Computed properties of Na2InAlSe2S2 (C2)

Na2InAlSe2S2 was modelled from Ag2InAlSe4 (I-4) by replacing Ag by Na, then replacing 50% of the Se by S in an ordered pattern.

r2SCAN: meta-GGA DFT (our DFT code), gave the structure
G0W0@r2SCAN: many-body GW (VASP), at the r2SCAN geometry
PBEsol: plane-wave DFT (our DFT code), relaxed for itself

Computing times, on virtual CPUs of a shared AMD EPYC server
Method | k-points | One run
r2SCAN (our DFT code) | 5×5×5 | 1.8 min on 1 CPU
PBEsol (our DFT code) | 5×5×5 | 61 s on 1 CPU
r2SCAN+SOC (our DFT code) | 5×5×5 | 71 s on 2 CPUs
TASK (GPAW) | 5×5×5 | not given
HSE06 (our DFT code) | 3×3×3 | 67 s on 1 CPU
MN12-SX (VASP) | 3×3×3 | not given
G0W0@r2SCAN (VASP) | 3×3×3 | not given
evGW0@PBEsol (VASP) | 3×3×3 | not given
One run is the wall time to compute the 8-atom cell from scratch, at fixed geometry with those k-points, plus any analysis of its bands, orbitals and charges, which differs between methods.

The G0W0@r2SCAN gap is rough, as its basis and k-mesh aren't fully converged. The formation energy's elemental references include the S8 molecule.

Band gap (eV): r2SCAN gives 2.88, G0W0@r2SCAN gives 3.99, PBEsol gives 2.23
Formation energy (eV/atom): r2SCAN gives −1.188, PBEsol gives −0.967
Volume per atom (Å³): r2SCAN gives 26.17, PBEsol gives 25.77
Mean static permittivity: r2SCAN gives 7.6, PBEsol gives 8.4
Bulk modulus (GPa): PBEsol gives 27

In r2SCAN the gap is direct; the valence edge is mainly Se p and S p. The self-consistent evGW0@PBEsol in the program VASP gives a band gap of 3.77 eV. PBEsol+D3(BJ) in the program GPAW has no result, as it relaxes the crystal to another structure.

At 0 K, r2SCAN finds no imaginary vibration at the zone centre, though the machine-learned potential PET-OMAD-S finds a vibration that is very soft or unstable.

The crystal is monoclinic (C2). Its primitive cell in POSCAR format:
Na2InAlSe2S2
1.0
-3.2611 3.1903 4.9146
3.2611 -3.1903 4.9146
3.3367 3.2669 -4.9146
Al Se S Na In
1 2 2 2 1
Direct
0.7571 0.2571 0.5
0.4255 0.9022 0.0585
0.8437 0.3669 0.9415
0.1065 0.178 0.5439
0.6341 0.5625 0.4561
0.9735 0.9735 0
0.2625 0.7625 0.5
0.4971 0.4971 0